Computed properties of TaAlGe (I4mm)

TaAlGe was built from WGe2 (I4/mmm) by replacing 50% of the Ge by Al in an ordered pattern, then replacing W by Ta.

The geometry is from r2SCAN (our DFT code, 500 eV cutoff) under symmetry constraints. Values from the hybrid HSE06 (our DFT code), PBEsol (GPAW) and PBEsol+SOC (our DFT code) follow a separate relaxation.

Computing times, on virtual CPUs of a shared AMD EPYC server
Method | k-points | One run
r2SCAN (our DFT code) | 12×12×12 | 40 s on 1 CPU
r2SCAN (GPAW) | 12×12×12 | not given
PBEsol (GPAW) | 12×12×12 | not given
PBEsol+SOC (our DFT code) | 12×12×12 | 1.8 min on 2 CPUs
MS-B86bl (VASP) | 12×12×12 | not given
SCAN (GPAW) | 12×12×12 | not given
HSE06 (our DFT code) | 10×10×10 | 43 s on 4 CPUs
RPA@r2SCAN (VASP) | n/a | not given
One run is the wall time to compute the 3-atom cell from scratch, at fixed geometry with those k-points, plus any analysis of its bands, orbitals and charges, which differs between methods. The RPA's time for a cell covers about twenty starts of its program, on the primitive cell and several k-meshes, which count as one run.

A machine-learned potential finds that this structure, once disturbed, distorts and gains at least 31 meV per atom. The Fermi velocity is from interpolated bands, which at times puts it 10 to 20% too low. HSE06 tends to make a metal's bands too wide and its moments too large, so a GGA is often nearer to measurement. The density of states is a broadened average over interpolated bands, and can be 20% or more from the value at the Fermi level itself.

Property | Method and value
Formation energy (eV/atom) | r2SCAN gives −0.085, HSE06 gives −0.131, PBEsol gives −0.143, PBEsol+SOC gives −0.145
Volume per atom (Å³) | r2SCAN gives 16.15, HSE06 gives 16.18, PBEsol gives 16.07, PBEsol+SOC gives 15.99
Density of states at E_F (states/eV per atom) | r2SCAN gives 0.74, HSE06 gives 0.57, PBEsol gives 0.81, PBEsol+SOC gives 0.82
Highest phonon at Γ (cm⁻¹) | HSE06 gives 281
Mean Fermi velocity (10⁵ m/s) | r2SCAN gives 3.9, HSE06 gives 4.9, PBEsol gives 3.6, PBEsol+SOC gives 3.4

It has no band gap in r2SCAN. It has none in HSE06 either.

At 0 K, HSE06 finds it unstable against strain. The RPA's numerical error is about 5 meV per atom in a crystal with a clear gap and 15 in one without, or at times three times that, so it doesn't resolve smaller differences. In RPA@r2SCAN (VASP), at the r2SCAN geometry, this crystal's formation energy from the elements is −0.107 eV/atom.

Tetragonal, I4mm (No. 107), with a = 3.310 Å, c = 8.847 Å
Ge 2a (0, 0, 0.667)
Al 2a (0, 0, 0.330)
Ta 2a (0, 0, 0.004)